Relaxed structures: In

In pure In, one In atom in 32 was replaced by V or Nb. All runs used one cell of 32 atoms, in which the atoms and the lattice relaxed.

In (I4/mmm), relaxed in r2SCAN+D3(BJ)-ATM (doubtful: the k-mesh, or the interpolation on it, may be too coarse):
{"group": "I4/mmm", "cell": {"a": 3.193, "c": 5.054}, "sites": [["In", "2a", 0, 0, 0]]}

V substituting for In in In (I4/mmm), 1 in 32, spin-polarized, relaxed in r2SCAN (doubtful: the k-mesh, or the interpolation on it, may be too coarse):
{"group": "I4/mmm", "cell": {"a": 12.8, "c": 10.038}, "sites": [["In", "2b", 0, 0, 0.5], ["In", "4c", 0, 0.5, 0], ["In", "8h", 0.2454, 0.2454, 0.5], ["In", "8i", 0, 0.2449, 0], ["In", "8j", 0, 0.2455, 0.5], ["In", "16k", 0.1264, 0.3736, 0.25], ["In", "16m", 0.1221, 0.1221, 0.2364], ["V", "2a", 0, 0, 0]]}

V substituting for In in In (I4/mmm), 1 in 32, spin-polarized, relaxed in PBEsol (doubtful: the k-mesh, or the interpolation on it, may be too coarse):
{"group": "I4/mmm", "cell": {"a": 12.709, "c": 9.888}, "sites": [["In", "2b", 0, 0, 0.5], ["In", "4c", 0, 0.5, 0], ["In", "8h", 0.2458, 0.2458, 0.5], ["In", "8i", 0, 0.2432, 0], ["In", "8j", 0, 0.2457, 0.5], ["In", "16k", 0.1265, 0.3735, 0.25], ["In", "16m", 0.1219, 0.1219, 0.2376], ["V", "2a", 0, 0, 0]]}

V substituting for In in In (I4/mmm), 1 in 32, spin-polarized, relaxed in r2SCAN+D3(BJ)-ATM (doubtful: the k-mesh, or the interpolation on it, may be too coarse):
{"group": "I4/mmm", "cell": {"a": 12.724, "c": 9.969}, "sites": [["In", "2b", 0, 0, 0.5], ["In", "4c", 0, 0.5, 0], ["In", "8h", 0.2456, 0.2456, 0.5], ["In", "8i", 0, 0.245, 0], ["In", "8j", 0, 0.2456, 0.5], ["In", "16k", 0.1264, 0.3736, 0.25], ["In", "16m", 0.1222, 0.1222, 0.2369], ["V", "2a", 0, 0, 0]]}

Nb substituting for In in In (I4/mmm), 1 in 32, relaxed in r2SCAN (doubtful: the k-mesh, or the interpolation on it, may be too coarse):
{"group": "I4/mmm", "cell": {"a": 12.841, "c": 9.906}, "sites": [["In", "2b", 0, 0, 0.5], ["In", "4c", 0, 0.5, 0], ["In", "8h", 0.2423, 0.2423, 0.5], ["In", "8i", 0, 0.245, 0], ["In", "8j", 0, 0.2431, 0.5], ["In", "16k", 0.1272, 0.3728, 0.25], ["In", "16m", 0.1217, 0.1217, 0.2302], ["Nb", "2a", 0, 0, 0]]}

Nb substituting for In in In (I4/mmm), 1 in 32, relaxed in PBEsol (doubtful: the k-mesh, or the interpolation on it, may be too coarse):
{"group": "I4/mmm", "cell": {"a": 12.744, "c": 9.788}, "sites": [["In", "2b", 0, 0, 0.5], ["In", "4c", 0, 0.5, 0], ["In", "8h", 0.2436, 0.2436, 0.5], ["In", "8i", 0, 0.2442, 0], ["In", "8j", 0, 0.2437, 0.5], ["In", "16k", 0.1271, 0.3729, 0.25], ["In", "16m", 0.1216, 0.1216, 0.2329], ["Nb", "2a", 0, 0, 0]]}

Nb substituting for In in In (I4/mmm), 1 in 32, relaxed in r2SCAN+D3(BJ)-ATM (doubtful: the k-mesh, or the interpolation on it, may be too coarse):
{"group": "I4/mmm", "cell": {"a": 12.768, "c": 9.835}, "sites": [["In", "2b", 0, 0, 0.5], ["In", "4c", 0, 0.5, 0], ["In", "8h", 0.2427, 0.2427, 0.5], ["In", "8i", 0, 0.2451, 0], ["In", "8j", 0, 0.2433, 0.5], ["In", "16k", 0.1271, 0.3729, 0.25], ["In", "16m", 0.1218, 0.1218, 0.2313], ["Nb", "2a", 0, 0, 0]]}
